Relaxed structures: YCoGa5

One point defect at a time was put into YCoGa5: Ga-on-Co antisite; H interstitial. The perfect cell has 28 atoms. Its lattice was held, and the atoms relaxed.

A neutral Ga-on-Co antisite in YCoGa5 (P4/mmm), 28-atom cell, relaxed in PBE (VASP):
{"group": "I4/mmm", "cell": {"a": 8.461, "c": 13.67}, "sites": [["Co", "2b", 0, 0, 0.5], ["Co", "4c", 0, 0.5, 0], ["Ga", "2a", 0, 0, 0], ["Ga", "8f", 0.25, 0.25, 0.25], ["Ga", "16n", 0, 0.2475, 0.4046], ["Ga", "16n", 0, 0.2628, 0.0982], ["Y", "4d", 0, 0.5, 0.25], ["Y", "4e", 0, 0, 0.2464]]}

A neutral H interstitial in YCoGa5 (P4/mmm), 28-atom cell, relaxed in PBE (VASP):
{"group": "Fmm2", "cell": {"a": 11.965, "b": 13.67, "c": 11.965}, "sites": [["Co", "4a", 0, 0, 0.2595], ["Co", "4a", 0, 0, 0.7479], ["Co", "8d", 0.2465, 0, 0.0077], ["Ga", "8b", 0.25, 0.25, 0.259], ["Ga", "8c", 0, 0.2477, 0.5086], ["Ga", "16e", 0.1218, 0.0946, 0.1323], ["Ga", "16e", 0.1235, 0.0944, 0.8823], ["Ga", "16e", 0.1256, 0.0941, 0.3834], ["Ga", "16e", 0.1357, 0.0974, 0.6359], ["H", "4a", 0, 0, 0.6204], ["Y", "8b", 0.25, 0.25, 0.0071], ["Y", "8c", 0, 0.25, 0.2583]]}
